Computed properties of Ti2CrFe (Fm-3m)

Ti2CrFe was derived from Ta2CrFe (Fm-3m) by replacing Ta by Ti.

Structure relaxed by r2SCAN in our DFT code. Also run on that structure: v2-sregTM (VASP). Relaxed separately: PBEsol (our DFT code) and the machine-learned potential MACE-MPA-0.

Computing times, on virtual CPUs of a shared Intel Xeon server
Method | k-points | One run
r2SCAN (our DFT code) | 11×11×11 | 58 s on 1 CPU
r2SCAN (VASP) | 11×11×11 | not given
PBEsol (our DFT code) | 11×11×11 | 35 s on 1 CPU
v2-sregTM (VASP) | 11×11×11 | not given
r2SCAN+SOC (VASP) | 11×11×11 | not given
r2SCAN (our DFT code, second run) | 11×11×11 | 49 s on 1 CPU
RPA@PBEsol (VASP) | n/a | not given
MACE-MPA-0 | n/a | under 1 s on 1 CPU
PBEsol+DMFT (w2dynamics) | 18×18×18 | not given
One run is the wall time to compute the 4-atom cell from scratch, at fixed geometry with those k-points, plus any analysis of its bands, orbitals and charges, which differs between methods. The RPA's time for a cell covers about twenty starts of its program, on the primitive cell and several k-meshes, which count as one run. DMFT's k-points and times are for primitive cells, which can have fewer atoms, and one run covers its bands and all the iterations of its loop.

r2SCAN tends to overstate a metal's moments. The Fermi velocity is from interpolated bands, which at times puts it 10 to 20% too low. v2-sregTM is a simplified and regularised form of Tao and Mo's meta-GGA. The density of states is a broadened average over interpolated bands, and can be 20% or more from the value at the Fermi level itself. Bulk Ti2CrFe was computed with parallel spins. At its relaxed geometry under PBEsol, one antiparallel start ends within 15 meV per magnetic atom, so the true order is left open. That test may not hold for r2SCAN, which finds much larger moments.

The crystal is cubic (Fm-3m). Its primitive cell in fractional coordinates:
a, b, c = 4.271, 4.271, 4.271 Å; α, β, γ = 60°, 60°, 60°
Cr 0 0 0
Fe 0.5 0.5 0.5
Ti 0.25 0.25 0.25
Ti 0.75 0.75 0.75

Property | Method and value
Formation energy (eV/atom) | PBEsol gives −0.174, MACE-MPA-0 gives −0.157
Spin moment per atom (μB) | PBEsol gives 0.36, v2-sregTM gives 0.41
Volume per atom (Å³) | PBEsol gives 12.99, MACE-MPA-0 gives 13.26
Bulk modulus (GPa) | PBEsol gives 177, MACE-MPA-0 gives 189
Density of states at E_F (states/eV per atom) | PBEsol gives 1.12, v2-sregTM gives 1.00
Shear modulus (GPa) | PBEsol gives 71, MACE-MPA-0 gives 82
Debye temperature from elasticity (K) | PBEsol gives 467, MACE-MPA-0 gives 504
Highest phonon at Γ (cm⁻¹) | PBEsol gives 273, MACE-MPA-0 gives 250
Mean Fermi velocity (10⁵ m/s) | PBEsol gives 3.2, v2-sregTM gives 3.1

The hybrid HSE06 in our DFT code has no result, as its electronic state failed the program's own checks. Dynamical mean-field theory (PBEsol+DMFT in w2dynamics; U = 4.5 eV and J = 0.7 eV on Cr d; U = 6.6 eV and J = 0.82 eV on Fe d; U = 3.7 eV and J = 0.57 eV on Ti d) describes the paramagnet at 600 K. Such results depend on U and J. The paramagnet is a metal whose quasiparticles are damped, so its mass enhancement is rough. It has a mass enhancement of 2.0 and unscreened d moments of up to 1.3 μB.

At 0 K, r2SCAN finds no imaginary vibration at the zone centre. The RPA's numerical error is about 5 meV per atom in a crystal with a clear gap and 15 in one without (40 in a magnetic metal), or at times three times that, so it doesn't resolve smaller differences. Its formation energies count from magnetic elements whose own energies can be 0.1 to 0.2 eV per atom off. In RPA@PBEsol (VASP), at the r2SCAN geometry and so with some strain energy, this crystal's formation energy from the elements is −0.129 eV/atom.